Trigonal RbTlPb2Cl6 from first principles

This crystal was derived from KTlPb2Cl6 (R3) by replacing K by Rb.

How was it computed?
Our DFT code relaxed the cell in HSE06, with our DFT code's soft PAW datasets, plane waves to 420 eV, Gaussian smearing of 0.02 eV. That geometry also served for LAK (VASP). A copy was also relaxed with r2SCAN (our DFT code) and the machine-learned potential PET-MAD-S 1.6.

Computing times, on virtual CPUs of a shared AMD EPYC server
Method | k-points | One run
HSE06 (our DFT code) | 4×4×4 | 59 s on 4 CPUs
r2SCAN (our DFT code) | 4×4×4 | 48 s on 1 CPU
LAK (VASP) | 4×4×4 | not given
TASK (GPAW) | 4×4×4 | not given
r2SCANh (VASP) | 2×2×2 | not given
PET-MAD-S 1.6 | n/a | under 1 s on 1 CPU
One run is the wall time to compute the 10-atom cell from scratch, at fixed geometry with those k-points, plus any analysis of its bands, orbitals and charges, which differs between methods. Semilocal runs correct the energies, forces and stresses of r2SCANh (VASP) for a coarse k-mesh, and a single run's time leaves them out.

Spin-orbit coupling is left out of the properties listed below, though the crystal holds Pb and Tl.

What does the calculation predict?
Property | HSE06 | r2SCAN | PET-MAD-S 1.6 | LAK
Band gap (eV) | 3.71 | 3.39 | n/a | 3.56
Formation energy (eV/atom) | −1.390 | −1.522 | −1.540 | n/a
Volume per atom (Å³) | 34.95 | 34.18 | 34.28 | n/a
Bulk modulus (GPa) | n/a | n/a | 20 | n/a
Harmonic-mean electron mass (m_e) | n/a | 1.026 | n/a | 1.086
Harmonic-mean hole mass (m_e) | n/a | 0.48 | n/a | 0.47

What is known of its stability?
At 0 K, HSE06 finds no imaginary vibration at the zone centre.

Where are the atoms?
The crystal is trigonal (R3). Its primitive cell in extended XYZ format, in Å:
10
Lattice="-3.9374 6.5084 2.2732 3.9374 6.5084 2.2732 0 6.5084 -4.5465" pbc="T T T"
Cl 1.466 7.397 -1.671
Cl 0.714 7.397 2.105
Cl -2.18 7.397 -0.434
Cl -1.482 10.609 2.834
Cl -1.713 10.609 -2.701
Cl 3.196 10.609 -0.134
Rb 0 0.182 0
Tl 0 9.804 0
Pb 0 15.37 0
Pb 0 5.574 0

Rb has 6 Cl at 3.30 to 3.44 Å; Tl has 6 Cl at 3.28 to 3.30 Å; Pb has 6 Cl at 2.86 to 2.94 Å.